Relaxed structures: WB

The amount of Ta in WB was varied, by putting it in place of one W atom in cells of 40, 16 and 8 atoms. In each cell the atoms and the lattice relaxed.

Ta substituting for W in WB (I41/amd), 5% Ta, relaxed in LDA:
40
Lattice="3.105 6.2008 0 -6.2099 3.1004 0 1.5525 -4.6506 8.4064" pbc="T T T"
Ta -3.105 1.55 0.865
W 0.005 1.553 0.896
W 0.001 4.641 0.892
W -3.106 4.66 0.892
W -3.11 7.748 0.896
B -4.665 3.105 1.584
B -1.546 3.104 1.586
B 1.552 3.1 1.583
B -1.559 6.197 1.586
B 1.56 6.196 1.584
B -4.664 1.55 2.621
B 1.554 1.549 2.626
B -1.546 1.551 2.621
B -1.552 4.651 2.624
B 1.551 4.652 2.626
W 0 0 3.321
W -3.104 3.102 3.312
W 0.005 3.101 3.319
W -3.11 6.201 3.319
W 0 6.199 3.312
W 1.558 -1.551 5.091
W -1.552 -1.548 5.094
W 1.552 1.548 5.094
W -1.558 1.551 5.091
W -1.552 4.651 5.093
B -3.105 0.002 5.784
B 0 0 5.778
B -3.105 3.099 5.784
B -0.003 3.1 5.785
B 3.108 3.101 5.785
B 1.55 -3.099 6.828
B -1.555 0 6.826
B 1.555 0 6.826
B -1.55 3.099 6.828
B 1.552 3.1 6.811
W -3.108 -1.548 7.513
W 0.002 -1.546 7.511
W -0.002 1.546 7.511
W 3.108 1.548 7.513
W -3.105 1.55 7.518

Ta substituting for W in WB (I41/amd), 12.5% Ta, relaxed in LDA:
16
Lattice="-3.1137 3.1017 0 -3.1135 -3.1016 0 -1.5568 -1.5508 8.4239" pbc="T T T"
W -3.114 -1.551 0.907
Ta -3.114 1.551 0.868
B -4.67 0 1.603
B -1.557 0 1.601
B -4.658 -1.551 2.627
B -1.569 -1.55 2.627
W -6.228 -0.016 3.332
W -3.113 0.016 3.332
W -4.668 -1.551 5.099
W -1.56 -1.551 5.099
B -3.119 -3.105 5.793
B -3.108 0.004 5.793
B -4.67 -3.102 6.843
B -4.67 0 6.825
W -6.227 -1.551 7.523
W -3.114 -1.551 7.519

Ta substituting for W in WB (I41/amd), 25% Ta, relaxed in LDA:
8
Lattice="0 -3.1047 0 -3.1214 0 0 1.5607 -1.5524 -8.474" pbc="T T T"
Ta -1.561 -3.105 -7.587
B 0 -1.552 -6.833
B 0 -3.105 -5.83
W -1.561 -1.552 -5.11
W 0 -3.105 -3.351
B -1.561 -1.552 -2.648
B 0 -1.552 -1.611
W -1.561 -3.105 -0.926
